Computed properties of Ca3PdCu (P21/m)

The starting structure is a calculated one from the Alexandria database (agm005891656).

Method
We optimised the atoms and lattice with plane-wave r2SCAN in VASP, keeping the symmetry. For comparison we relaxed it with PBEsol (VASP) and the machine-learned potential PET-OMAD-S.

Computing times, on virtual CPUs of a shared Intel Xeon server
Method | k-points | One run
r2SCAN (VASP) | 5×8×4 | not given
r2SCAN (GPAW) | 5×8×4 | 14 min on 8 CPUs
PBEsol (VASP) | 5×8×4 | not given
v2-sregTM (VASP) | 5×8×4 | not given
PET-OMAD-S | n/a | under 1 s on 1 CPU
One run is the wall time to compute the 10-atom cell from scratch, at fixed geometry with those k-points, plus any analysis of its bands, orbitals and charges, which differs between methods.

The density of states is a broadened average over interpolated bands, and can be 20% or more from the value at the Fermi level itself.

Structure
The crystal is monoclinic (P21/m). Its primitive cell in fractional coordinates:
a, b, c = 7.905, 4.227, 8.348 Å; α, β, γ = 90°, 111.05°, 90°
Ca 0.0921 0.75 0.2281
Ca 0.9079 0.25 0.7719
Ca 0.3129 0.75 0.9287
Ca 0.6871 0.25 0.0713
Ca 0.6338 0.75 0.406
Ca 0.3662 0.25 0.594
Cu 0.0459 0.75 0.5677
Cu 0.9541 0.25 0.4323
Pd 0.6419 0.75 0.8054
Pd 0.3581 0.25 0.1946

Stability
At 0 K, PET-OMAD-S finds no imaginary vibration in a supercell of 20 atoms.

Properties
Property | Method and value
Formation energy (eV/atom) | r2SCAN gives −0.352, PBEsol gives −0.333, PET-OMAD-S gives −0.332
Volume per atom (Å³) | r2SCAN gives 26.04, PBEsol gives 25.06, PET-OMAD-S gives 24.99
Bulk modulus (GPa) | PET-OMAD-S gives 38
Density of states at E_F (states/eV per atom) | r2SCAN gives 0.45, PBEsol gives 0.47

It has no band gap in r2SCAN.